Relaxed structures: NaMgCuF6

Films of NaMgCuF6 with (11-20) faces were cut to different thicknesses. Each has the bulk's composition, and bare surfaces. The in-plane lattice was held at the bulk's, and all atoms relaxed.

The (11-20) surface of NaMgCuF6 (P312), 5.1 Å film, spin-polarized, relaxed in HSE06 (doubtful: the run may have ended in a false, metastable or unconverged electronic or spin state):
18
Lattice="8.8933 0 0 0 4.9581 0 0 0 17.5281" pbc="T T F"
F 6.184 3.689 6.482
F 0.116 3.518 6.746
F 2.655 3.552 6.705
Na 4.576 4.791 7.391
Cu 1.432 2.597 7.485
Mg 7.312 2.66 7.474
F 0.084 1.538 8.045
F 6.071 1.379 8.159
F 2.698 1.518 8.185
F 7.145 3.44 9.343
F 1.624 3.579 9.369
F 4.531 3.42 9.483
Cu 5.878 2.362 10.043
Na 0.129 0.167 10.138
Mg 2.865 2.298 10.054
F 4.562 1.44 10.782
F 7.101 1.406 10.823
F 1.738 1.269 11.046

The (11-20) surface of NaMgCuF6 (P312), 5.1 Å film, spin-polarized, relaxed in PBEsol:
18
Lattice="8.8872 0 0 0 4.9539 0 0 0 17.5281" pbc="T T F"
F 6.221 3.68 6.45
F 0.093 3.48 6.718
F 2.645 3.539 6.69
Na 4.587 4.763 7.379
Cu 1.419 2.566 7.463
Mg 7.303 2.614 7.479
F 6.065 1.33 8.109
F 0.08 1.515 8.061
F 2.693 1.517 8.194
F 7.137 3.437 9.334
F 1.621 3.624 9.419
F 4.524 3.439 9.467
Mg 2.86 2.34 10.049
Na 0.143 0.191 10.149
Cu 5.863 2.388 10.065
F 7.088 1.415 10.838
F 4.536 1.474 10.81
F 1.777 1.274 11.078

The (11-20) surface of NaMgCuF6 (P312), 5.1 Å film, spin-polarized, relaxed in r2SCAN (doubtful: the run may have ended in a false, metastable or unconverged electronic or spin state):
18
Lattice="8.851 0 0 0 4.8557 0 0 0 17.5281" pbc="T T F"
F 6.161 3.647 6.496
F 0.111 3.445 6.741
F 2.666 3.459 6.697
Na 4.516 4.707 7.413
Cu 1.43 2.51 7.484
Mg 7.285 2.605 7.487
F 0.068 1.466 8.069
F 6.037 1.339 8.179
F 2.705 1.429 8.197
F 7.13 3.427 9.331
F 1.612 3.517 9.35
F 4.494 3.39 9.459
Mg 2.86 2.251 10.042
Cu 5.856 2.346 10.044
Na 0.09 0.148 10.115
F 4.536 1.41 10.787
F 7.092 1.397 10.831
F 1.735 1.209 11.032

The (11-20) surface of NaMgCuF6 (P312), 5.1 Å film, spin-polarized, relaxed in r2SCAN+rVV10 (doubtful: the run may have ended in a false, metastable or unconverged electronic or spin state):
18
Lattice="8.8244 0 0 0 4.7763 0 0 0 17.5281" pbc="T T F"
F 6.14 3.597 6.49
F 0.116 3.391 6.737
F 2.669 3.385 6.689
Na 4.487 4.639 7.407
Cu 1.429 2.452 7.487
Mg 7.266 2.565 7.486
F 0.061 1.42 8.08
F 6.016 1.312 8.196
F 2.702 1.373 8.207
F 7.114 3.404 9.321
F 1.604 3.464 9.332
F 4.473 3.357 9.449
Mg 2.854 2.211 10.042
Cu 5.841 2.324 10.041
Na 0.074 0.137 10.121
F 4.528 1.385 10.791
F 7.081 1.391 10.839
F 1.727 1.18 11.038

The (11-20) surface of NaMgCuF6 (P312), 7.7 Å film, spin-polarized, relaxed in HSE06 (doubtful: the run may have ended in a false, metastable or unconverged electronic or spin state):
27
Lattice="8.8933 0 0 0 4.9581 0 0 0 20.0936" pbc="T T F"
F 0.147 3.5 6.622
F 2.695 3.475 6.599
F 6.152 3.808 6.574
Cu 1.445 2.569 7.406
Mg 7.362 2.798 7.489
Na 4.462 4.814 7.496
F 0.055 1.553 7.973
F 2.695 1.52 8.177
F 6.05 1.583 8.379
F 1.617 3.623 9.193
F 7.278 3.58 9.282
F 4.5 3.548 9.45
Na 0.082 0 10.047
Mg 2.897 2.479 10.047
Cu 5.934 2.479 10.047
F 4.5 1.41 10.644
F 7.278 1.378 10.812
F 1.617 1.335 10.901
F 6.05 3.375 11.715
F 2.695 3.438 11.917
F 0.055 3.405 12.12
Na 4.462 0.144 12.598
Mg 7.362 2.161 12.605
Cu 1.445 2.389 12.688
F 6.152 1.15 13.52
F 0.147 1.458 13.471
F 2.695 1.484 13.495

The (11-20) surface of NaMgCuF6 (P312), 7.7 Å film, spin-polarized, relaxed in PBEsol:
27
Lattice="8.8872 0 0 0 4.9539 0 0 0 20.0936" pbc="T T F"
F 2.697 3.416 6.554
F 0.146 3.456 6.567
F 6.174 3.859 6.587
Cu 1.437 2.518 7.356
Mg 7.364 2.802 7.502
Na 4.432 4.798 7.521
F 0.049 1.536 7.97
F 2.681 1.493 8.154
F 6.038 1.582 8.352
F 1.641 3.654 9.196
F 7.288 3.592 9.291
F 4.476 3.559 9.461
Na 0.118 0 10.047
Mg 2.866 2.477 10.047
Cu 5.926 2.477 10.047
F 4.476 1.395 10.633
F 7.288 1.362 10.803
F 1.641 1.3 10.898
F 6.038 3.372 11.742
F 2.681 3.461 11.939
F 0.049 3.418 12.124
Na 4.432 0.156 12.573
Mg 7.364 2.152 12.592
Cu 1.437 2.436 12.738
F 6.174 1.095 13.507
F 0.146 1.498 13.526
F 2.697 1.538 13.54

The (11-20) surface of NaMgCuF6 (P312), 7.7 Å film, spin-polarized, relaxed in r2SCAN (doubtful: the run may have ended in a false, metastable or unconverged electronic or spin state):
27
Lattice="8.851 0 0 0 4.8557 0 0 0 20.0936" pbc="T T F"
F 0.141 3.406 6.62
F 2.706 3.379 6.612
F 6.129 3.744 6.586
Cu 1.443 2.478 7.422
Mg 7.33 2.711 7.497
Na 4.427 4.738 7.505
F 0.045 1.469 8.014
F 2.7 1.437 8.216
F 6.009 1.509 8.381
F 1.604 3.564 9.186
F 7.251 3.521 9.275
F 4.468 3.498 9.434
Na 0.067 0 10.047
Mg 2.884 2.428 10.047
Cu 5.902 2.428 10.047
F 4.468 1.358 10.659
F 7.251 1.334 10.818
F 1.604 1.292 10.908
F 6.009 3.347 11.713
F 2.7 3.419 11.878
F 0.045 3.387 12.08
Na 4.427 0.118 12.589
Mg 7.33 2.144 12.596
Cu 1.443 2.378 12.672
F 6.129 1.112 13.507
F 0.141 1.45 13.474
F 2.706 1.477 13.481

The (11-20) surface of NaMgCuF6 (P312), 7.7 Å film, spin-polarized, relaxed in r2SCAN+rVV10 (doubtful: the run may have ended in a false, metastable or unconverged electronic or spin state):
27
Lattice="8.8244 0 0 0 4.7763 0 0 0 20.0936" pbc="T T F"
F 0.143 3.339 6.623
F 2.705 3.305 6.615
F 6.112 3.676 6.58
Cu 1.441 2.414 7.432
Mg 7.308 2.646 7.498
Na 4.411 4.664 7.493
F 0.042 1.41 8.032
F 2.697 1.38 8.233
F 5.987 1.456 8.39
F 1.595 3.509 9.178
F 7.23 3.471 9.267
F 4.453 3.451 9.421
Na 0.06 0 10.047
Mg 2.879 2.388 10.047
Cu 5.882 2.388 10.047
F 4.453 1.325 10.672
F 7.23 1.305 10.827
F 1.595 1.267 10.916
F 5.987 3.32 11.704
F 2.697 3.396 11.86
F 0.042 3.366 12.062
Na 4.411 0.113 12.601
Mg 7.308 2.13 12.595
Cu 1.441 2.363 12.661
F 6.112 1.1 13.514
F 0.143 1.438 13.471
F 2.705 1.472 13.478

The (11-20) surface of NaMgCuF6 (P312), 10.3 Å film, spin-polarized, relaxed in HSE06 (doubtful: the run may have ended in a false, metastable or unconverged electronic or spin state):
36
Lattice="8.8933 0 0 0 4.9581 0 0 0 22.6591" pbc="T T F"
F 6.16 3.833 6.535
F 0.157 3.525 6.594
F 2.703 3.507 6.62
Cu 1.441 2.613 7.417
Mg 7.369 2.837 7.467
Na 4.49 4.869 7.46
F 0.057 1.604 7.985
F 2.671 1.573 8.227
F 6.073 1.602 8.352
F 1.594 3.699 9.206
F 7.279 3.617 9.255
F 4.517 3.589 9.371
Cu 5.933 2.512 10.01
Mg 2.919 2.587 10.032
Na 0.037 0.005 10.18
F 4.483 1.45 10.594
F 7.249 1.451 10.847
F 1.568 1.497 11.018
F 6.015 3.461 11.641
F 2.802 3.507 11.813
F 0.036 3.508 12.066
Na 4.483 4.953 12.479
Cu 1.486 2.446 12.649
Mg 7.365 2.371 12.628
F 0.071 1.369 13.288
F 2.833 1.341 13.404
F 6.04 1.259 13.453
F 1.627 3.356 14.307
F 7.118 3.385 14.432
F 4.504 3.354 14.674
Na 0.043 0.089 15.199
Mg 2.923 2.121 15.193
Cu 5.887 2.345 15.243
F 7.15 1.451 16.039
F 1.714 1.125 16.124
F 4.604 1.434 16.065

The (11-20) surface of NaMgCuF6 (P312), 10.3 Å film, spin-polarized, relaxed in PBEsol:
36
Lattice="8.8872 0 0 0 4.9539 0 0 0 22.6591" pbc="T T F"
F 0.161 3.49 6.541
F 6.183 3.884 6.536
F 2.714 3.464 6.591
Cu 1.437 2.578 7.38
Mg 7.374 2.847 7.471
Na 4.479 4.884 7.476
F 0.052 1.6 7.988
F 2.66 1.563 8.226
F 6.067 1.603 8.314
F 1.607 3.754 9.218
F 7.288 3.632 9.257
F 4.503 3.61 9.365
Cu 5.924 2.51 10
Mg 2.898 2.613 10.029
Na 0.046 4.942 10.213
F 4.452 1.437 10.562
F 7.25 1.433 10.835
F 1.558 1.5 11.008
F 6.002 3.454 11.651
F 2.807 3.521 11.824
F 0.008 3.517 12.097
Na 4.49 0.012 12.446
Mg 7.342 2.341 12.63
Cu 1.481 2.444 12.659
F 0.06 1.343 13.294
F 6.05 1.2 13.441
F 2.844 1.322 13.402
F 1.623 3.351 14.346
F 7.104 3.391 14.433
F 4.496 3.354 14.671
Na 0.036 0.07 15.183
Mg 2.93 2.106 15.188
Cu 5.88 2.376 15.279
F 1.739 1.07 16.123
F 4.605 1.464 16.118
F 7.158 1.49 16.068

The (11-20) surface of NaMgCuF6 (P312), 10.3 Å film, spin-polarized, relaxed in r2SCAN (doubtful: the run may have ended in a false, metastable or unconverged electronic or spin state):
36
Lattice="8.851 0 0 0 4.8557 0 0 0 22.6591" pbc="T T F"
F 0.15 3.424 6.607
F 2.714 3.4 6.641
F 6.132 3.758 6.556
Cu 1.438 2.511 7.443
Mg 7.334 2.742 7.483
Na 4.449 4.788 7.478
F 0.045 1.509 8.037
F 2.676 1.472 8.268
F 6.036 1.517 8.362
F 1.585 3.623 9.207
F 7.255 3.549 9.256
F 4.487 3.52 9.361
Cu 5.903 2.449 10.018
Mg 2.91 2.516 10.041
Na 0.03 0.019 10.146
F 4.456 1.384 10.623
F 7.225 1.394 10.861
F 1.557 1.437 11.017
F 5.983 3.419 11.642
F 2.8 3.462 11.799
F 0.031 3.471 12.036
Na 4.455 4.837 12.513
Mg 7.335 2.339 12.618
Cu 1.478 2.407 12.641
F 0.061 1.335 13.298
F 2.83 1.307 13.403
F 6.011 1.233 13.452
F 1.61 3.339 14.297
F 7.102 3.383 14.391
F 4.47 3.347 14.622
Na 0.024 0.068 15.181
Mg 2.909 2.113 15.176
Cu 5.864 2.344 15.216
F 7.139 1.455 16.018
F 1.706 1.098 16.103
F 4.576 1.432 16.052

The (11-20) surface of NaMgCuF6 (P312), 10.3 Å film, spin-polarized, relaxed in r2SCAN+rVV10 (doubtful: the run may have ended in a false, metastable or unconverged electronic or spin state):
36
Lattice="8.8244 0 0 0 4.7763 0 0 0 22.6591" pbc="T T F"
F 0.153 3.324 6.613
F 2.715 3.292 6.65
F 6.113 3.665 6.553
Cu 1.436 2.416 7.461
Mg 7.311 2.653 7.488
Na 4.429 4.692 7.466
F 0.04 1.421 8.063
F 2.673 1.386 8.296
F 6.013 1.442 8.378
F 1.574 3.542 9.2
F 7.237 3.48 9.248
F 4.47 3.454 9.35
Cu 5.884 2.394 10.022
Mg 2.904 2.456 10.048
Na 0.028 0.019 10.123
F 4.444 1.337 10.646
F 7.206 1.351 10.873
F 1.552 1.39 11.03
F 5.965 3.386 11.629
F 2.794 3.425 11.786
F 0.032 3.439 12.013
Na 4.44 4.757 12.536
Mg 7.316 2.32 12.611
Cu 1.472 2.382 12.637
F 0.058 1.323 13.309
F 2.825 1.296 13.411
F 5.986 1.234 13.459
F 1.601 3.334 14.281
F 7.085 3.391 14.363
F 4.452 3.355 14.596
Na 0.017 0.084 15.193
Mg 2.898 2.123 15.171
Cu 5.849 2.36 15.198
F 4.566 1.453 16.046
F 7.127 1.485 16.009
F 1.7 1.111 16.106
